Relaxed structures: TiW2NbSi4

In TiW2NbSi4, every Nb atom was replaced by Zr, Hf or Ta. Each began in the structure of TiW2NbSi4, and the atoms and the lattice relaxed within its symmetry.

TiW2NbSi4 (Pmm2), relaxed in LDA (GPAW):
{"group": "Pmm2", "cell": {"a": 2.961, "b": 7.729, "c": 5.095}, "sites": [["Nb", "1a", 0, 0, 0.9674], ["Si", "2g", 0, 0.2564, 0.6293], ["Si", "2h", 0.5, 0.2567, 0.1377], ["Ti", "1c", 0.5, 0, 0.4689], ["W", "1b", 0, 0.5, 0.9672], ["W", "1d", 0.5, 0.5, 0.4685]]}

TiW2NbSi4 (Pmm2), relaxed in r2SCAN (GPAW):
{"group": "Pmm2", "cell": {"a": 3.025, "b": 7.695, "c": 5.209}, "sites": [["Nb", "1a", 0, 0, 0.9674], ["Si", "2g", 0, 0.258, 0.6291], ["Si", "2h", 0.5, 0.258, 0.138], ["Ti", "1c", 0.5, 0, 0.4691], ["W", "1b", 0, 0.5, 0.9671], ["W", "1d", 0.5, 0.5, 0.4683]]}

TiW2ZrSi4 (Pmm2), relaxed in LDA (GPAW):
{"group": "Pmm2", "cell": {"a": 2.967, "b": 7.949, "c": 5.114}, "sites": [["Si", "2g", 0, 0.2597, 0.6242], ["Si", "2h", 0.5, 0.265, 0.1425], ["Ti", "1c", 0.5, 0, 0.4678], ["W", "1b", 0, 0.5, 0.9661], ["W", "1d", 0.5, 0.5, 0.47], ["Zr", "1a", 0, 0, 0.9688]]}

TiW2TaSi4 (Pmm2), relaxed in LDA (GPAW):
{"group": "Pmm2", "cell": {"a": 2.961, "b": 7.695, "c": 5.112}, "sites": [["Si", "2g", 0, 0.2567, 0.6294], ["Si", "2h", 0.5, 0.2569, 0.1384], ["Ta", "1a", 0, 0, 0.9665], ["Ti", "1c", 0.5, 0, 0.4688], ["W", "1b", 0, 0.5, 0.9668], ["W", "1d", 0.5, 0.5, 0.4683]]}

TiW2ZrSi4 (Pmm2), held on the lattice of TiW2NbSi4, relaxed in LDA (GPAW):
{"group": "Pmm2", "cell": {"a": 2.96, "b": 7.729, "c": 5.095}, "sites": [["Si", "2g", 0, 0.2577, 0.6231], ["Si", "2h", 0.5, 0.2637, 0.1432], ["Ti", "1c", 0.5, 0, 0.4675], ["W", "1b", 0, 0.5, 0.9659], ["W", "1d", 0.5, 0.5, 0.4707], ["Zr", "1a", 0, 0, 0.9694]]}
